Relaxed structures: BaMoP2O8

Biaxial strain was applied to BaMoP2O8 in the (001) plane. Positive strain is tensile. The atoms and the rest of the lattice relaxed, so that the only stress is the imposed one.

BaMoP2O8 (C2/m), -1% biaxial strain in the (001) plane, spin-polarized, relaxed in PBEsol (VASP):
{"group": "C2/m", "cell": {"a": 8.311, "b": 5.214, "c": 7.837, "beta": 94.38}, "sites": [["Ba", "2a", 0, 0, 0], ["Mo", "2c", 0, 0, 0.5], ["O", "4i", 0.1877, 0.5, 0.108], ["O", "4i", 0.2325, 0, 0.5646], ["O", "8j", 0.0269, 0.2582, 0.3122], ["P", "4i", 0.1334, 0.5, 0.2889]]}

BaMoP2O8 (C2/m), +1% biaxial strain in the (001) plane, spin-polarized, relaxed in PBEsol (VASP):
{"group": "C2/m", "cell": {"a": 8.479, "b": 5.319, "c": 7.699, "beta": 93.61}, "sites": [["Ba", "2a", 0, 0, 0], ["Mo", "2c", 0, 0, 0.5], ["O", "4i", 0.1887, 0.5, 0.1031], ["O", "4i", 0.2277, 0, 0.568], ["O", "8j", 0.0335, 0.2616, 0.3152], ["P", "4i", 0.1374, 0.5, 0.2886]]}

BaMoP2O8 (C2/m), +2% biaxial strain in the (001) plane, spin-polarized, relaxed in PBEsol (VASP):
{"group": "C2/m", "cell": {"a": 8.563, "b": 5.372, "c": 7.632, "beta": 93.21}, "sites": [["Ba", "2a", 0, 0, 0], ["Mo", "2c", 0, 0, 0.5], ["O", "4i", 0.189, 0.5, 0.1003], ["O", "4i", 0.225, 0, 0.5703], ["O", "8j", 0.037, 0.2631, 0.3166], ["P", "4i", 0.1394, 0.5, 0.2882]]}

BaMoP2O8 (C2/m), +2% biaxial strain in the (001) plane, other dimensions held, spin-polarized, relaxed in PBEsol (VASP):
{"group": "C2/m", "cell": {"a": 8.563, "b": 5.372, "c": 7.768, "beta": 94.08}, "sites": [["Ba", "2a", 0, 0, 0], ["Mo", "2c", 0, 0, 0.5], ["O", "4i", 0.1864, 0.5, 0.1055], ["O", "4i", 0.2252, 0, 0.5701], ["O", "8j", 0.0361, 0.2622, 0.3176], ["P", "4i", 0.1375, 0.5, 0.29]]}
